Ag2AuTlTiSe4 (P-42m)

This crystal was modelled from Ag3TlTiS4 (P-43m) by replacing 33.3% of the Ag by Au in an ordered pattern, then replacing S by Se.

How was it computed?
Structure relaxed by HSE06 in our DFT code. Relaxed separately: r2SCAN (our DFT code), the machine-learned potential MACE-MPA-0 and mBEEF (VASP).

Computing times, on virtual CPUs of a shared AMD EPYC server
Method | k-points | One run
HSE06 (our DFT code) | 5×4×4 | 79 s on 4 CPUs
r2SCAN (our DFT code) | 5×4×4 | 70 s on 1 CPU
mBEEF (VASP) | 5×4×4 | not given
TPSS (VASP) | 5×4×4 | not given
HSE12 (our DFT code) | 3×3×3 | 54 s on 2 CPUs
MACE-MPA-0 | n/a | under 1 s on 1 CPU
PBEsol+DMFT (w2dynamics) | 6×6×6 | not given
One run is the wall time to compute the 9-atom cell from scratch, at fixed geometry with those k-points, plus any analysis of its bands, orbitals and charges, which differs between methods. Semilocal runs correct the energies, forces and stresses of HSE12 (our DFT code) for a coarse k-mesh, and a single run's time leaves them out. DMFT's k-points and times are for primitive cells, which can have fewer atoms, and one run covers its bands and all the iterations of its loop.

Spin-orbit coupling is left out of the properties listed below, though the crystal holds Tl. mBEEF is a meta-GGA that was fitted to molecules, solids and adsorption together. mBEEF typically makes a semiconductor's gap 0.5 eV too narrow.

Where are the atoms?
The crystal is tetragonal (P-42m). Its primitive cell in fractional coordinates:
a, b, c = 6.185, 6.491, 6.491 Å; α, β, γ = 90°, 90°, 90°
Se 0.2781 0.2831 0.2831
Se 0.2781 0.7169 0.7169
Se 0.7219 0.7169 0.2831
Se 0.7219 0.2831 0.7169
Ti 0.5 0.5 0.5
Au 0 0.5 0.5
Ag 0.5 0 0.5
Ag 0.5 0.5 0
Tl 0 0 0

Tl has 4 Se at 3.12 Å.

What is known of its stability?
At 0 K, HSE06 finds no imaginary vibration at the zone centre, though PBEsol in our DFT code finds almost no stiffness against one strain.

What does the calculation predict?
Property | HSE06 | r2SCAN | MACE-MPA-0 | mBEEF
Band gap (eV) | 1.82 | 1.21 | n/a | 1.20
Formation energy (eV/atom) | −0.586 | −0.541 | −0.456 | −0.528
Volume per atom (Å³) | 28.96 | 28.46 | 29.50 | 28.57
Harmonic-mean electron mass (m_e) | n/a | 1.046 | n/a | 0.994
Harmonic-mean hole mass (m_e) | n/a | 0.55 | n/a | 0.57
Highest TO phonon at Γ (cm⁻¹) | 311 | 307 | 265 | n/a

In HSE06 the gap is indirect. Dynamical mean-field theory (PBEsol+DMFT in w2dynamics; U = 3.7 eV and J = 0.57 eV on Ti d; a static U of 3 eV on Se p) describes the paramagnet at 600 K. Such results depend on U and J, and a gap is typically 0.6 eV off. The paramagnet is an insulator, whose states are 2% Ti d just below the gap and 73% just above. It has a gap of about 1.1 eV and no large unscreened d moment.